Crystal record: TlAuP2 (R3m)

TlAuP2 was derived from TlInP2 (R3m; itself made from InP by substitution) by replacing In by Au.

How was it computed?
VASP relaxed the cell in PBEsol, with PBE PAW potentials (P, Au, Tl_d), a 450 eV cutoff, Gaussian smearing of 0.1 eV. A copy was also relaxed with the machine-learned potential MACE-MPA-0.

Computing times, on virtual CPUs of a shared server
Method | k-points | One run
PBEsol (VASP) | 11×11×11 | 94 s on 1 CPU
r2SCAN (VASP) | 11×11×11 | 2.8 min on 2 CPUs
MACE-MPA-0 | n/a | under 1 s on 1 CPU
One run is the wall time to compute the 4-atom cell from scratch, at fixed geometry with those k-points, plus any analysis of its bands, orbitals and charges, which differs between methods.

The density of states is a broadened average over interpolated bands, and can be 20% or more from the value at the Fermi level itself. The formation energy's elemental references include orthorhombic P. The Fermi velocity is from interpolated bands, which at times puts it 10 to 20% too low.

Where are the atoms?
data_TlAuP2
_symmetry_space_group_name_H-M 'R3m'
_symmetry_Int_Tables_number 160
_cell_length_a 4.041
_cell_length_b 4.041
_cell_length_c 20.029
_cell_angle_alpha 90
_cell_angle_beta 90
_cell_angle_gamma 120
loop_
_atom_site_label
_atom_site_fract_x
_atom_site_fract_y
_atom_site_fract_z
P1 0 0 0.1157
P2 0 0 0.6335
Au1 0 0 0.997
Tl1 0 0 0.5037

What is known of its stability?
At 0 K, PBEsol finds no imaginary vibration at the zone centre. In PBEsol it is unstable against its elements.

What does the calculation predict?
Property | PBEsol | MACE-MPA-0
Formation energy (eV/atom) | 0.284 | 0.248
Volume per atom (Å³) | 23.60 | 24.63
Bulk modulus (GPa) | n/a | 55
Density of states at E_F (states/eV per atom) | 0.61 | n/a
Highest phonon at Γ (cm⁻¹) | 287 | 224
Mean Fermi velocity (10⁵ m/s) | 6.0 | n/a

It has no band gap in PBEsol.